Crystal record: Li2Gd2Si3 (Cmcm)

The starting structure is that of Li2Nd2Si3 (Cmcm), with Nd replaced by Gd.

VASP relaxed the atoms and the lattice in PBE+U, with PBE PAW potentials (Li_sv, Si, Gd), a 520 eV cutoff, Gaussian smearing of 0.1 eV, U = 6 eV on Gd f and 4×3×3 k-points along the computed cell's own vectors. The spins are collinear and spin–orbit coupling is left out, so no moment has an orbital part. An atom's moment is the part within a sphere round it, so the atoms' moments needn't add up to the cell's. In a test, a search of spin orders like the one below ended with antiparallel spins for three in four known antiferromagnets, and with parallel ones for seven in eight ferromagnets.

Computing times, on virtual CPUs of a shared Intel Xeon server
Method | k-points | Work | Runs | Total CPU time
PBE+U (VASP) | 4×3×3 | 1 cell of 28 atoms, relaxed | 8 | 41 h
A total includes any relaxation, mostly from another method's geometry, and further runs for band edges, spin states, other properties or references, whose cells and meshes can differ.

The PBE+U formation energy is against the pure elements, each relaxed by the same method, and has no fitted corrections. In a test on known compounds, such values lay typically 0.05 eV per atom from measured enthalpies, and over 0.18 in one case of ten. It doesn't show whether the crystal is stable against other compounds.

The crystal is orthorhombic (Cmcm). Its 28-atom cell in POSCAR format:
Li2Gd2Si3
1.0
0 0 -6.7371
-8.6124 0 0
-2.1531 9.0985 0
Li Si Gd
8 12 8
Direct
0.9392 0.5947 0.621
0.5608 0.5947 0.621
0.0608 0.9053 0.379
0.4392 0.9053 0.379
0.9392 0.0947 0.621
0.5608 0.0947 0.621
0.0608 0.4053 0.379
0.4392 0.4053 0.379
0.75 0.8603 0.5588
0.25 0.6397 0.4412
0.0726 0.5295 0.8819
0.9274 0.9705 0.1181
0.5726 0.9705 0.1181
0.4274 0.5295 0.8819
0.75 0.3603 0.5588
0.25 0.1397 0.4412
0.0726 0.0295 0.8819
0.9274 0.4705 0.1181
0.5726 0.4705 0.1181
0.4274 0.0295 0.8819
0.75 0.6714 0.3143
0.25 0.8286 0.6857
0.75 0.7762 0.8951
0.25 0.7238 0.1049
0.75 0.1714 0.3143
0.25 0.3286 0.6857
0.75 0.2762 0.8951
0.25 0.2238 0.1049

Spin moments in μB, in the same order of atoms:
PBE+U: 0.00 0.00 0.00 0.00 0.00 0.00 0.00 0.00 0.00 0.00 0.00 0.00 0.00 0.00 0.00 0.00 0.00 0.00 0.00 0.00 6.94 6.94 −6.93 −6.93 −6.94 −6.94 6.93 6.93

Net spin moment of the 28-atom cell: PBE+U gives 0.00 μB
Formation energy: PBE+U gives −0.597 eV/atom
Volume: PBE+U gives 18.85 Å³ per atom

In PBE+U the state given has antiparallel spins that cancel, and no gap or one of under 0.1 eV. Its spins started with sizes of 7 μB on Gd. The cell was doubled to hold this order. The crystal was first relaxed from a start with parallel spins, and two other patterns of signs were then tried at that geometry. The lower lay 6 meV per atom of Gd below the first state, so it was relaxed in its turn and is the one given. The first had parallel spins, with a net moment of 56.79 μB for this cell. So small a difference leaves the true order open. The relaxation kept the symmetry of the atoms and their starting spins. Any distortions of under 0.02 Å were then averaged out.